Trigonal Ga2Al2Sb3P from first principles

This crystal was built from GaAlAs2 (P3m1; itself made from AlAs by substitution) by replacing As by P, then replacing 75% of the P by Sb in an ordered pattern. Its cell repeats the parent's along one axis only, so it is a superlattice, whose gap and energy can be far from those of a well-mixed alloy.

Method
VASP relaxed the cell in PBEsol, with PBE PAW potentials (Al, P, Ga_d, Sb), a 450 eV cutoff, Gaussian smearing of 0.1 eV. That geometry also served for LAK (VASP). A copy was also relaxed with the machine-learned potential PET-OMAD-S.

Computing times, on virtual CPUs of a shared server
Method | k-points | One run
PBEsol (VASP) | 11×11×3 | 3.3 min on 1 CPU
LAK (VASP) | 11×11×3 | 5.5 min on 2 CPUs
PET-OMAD-S | n/a | under 1 s on 1 CPU
One run is the wall time to compute the 8-atom cell from scratch, at fixed geometry with those k-points, plus any analysis of its bands, orbitals and charges, which differs between methods.

The formation energy's elemental references include orthorhombic P.

Structure
The crystal is trigonal (P3m1). Its primitive cell in extended XYZ format, in Å:
8
Lattice="4.2039 0 0 -2.1019 3.6406 0 0 0 13.8871" pbc="T T T"
Al 2.102 1.214 3.25
Al 2.102 1.214 10.493
Ga 0 2.427 0.243
Ga 0 2.427 6.88
P 0 2.427 2.622
Sb 0 2.427 9.521
Sb 2.102 1.214 5.932
Sb 2.102 1.214 13.163

Stability
At 0 K, PET-OMAD-S finds no imaginary vibration in a supercell of 32 atoms.

Properties
Band gap (eV): PBEsol gives 0.00, LAK gives 0.53
Formation energy (eV/atom): PBEsol gives −0.155, PET-OMAD-S gives −0.167
Volume per atom (Å³): PBEsol gives 26.57, PET-OMAD-S gives 26.42
Bulk modulus (GPa): PET-OMAD-S gives 55

It has no band gap in PBEsol.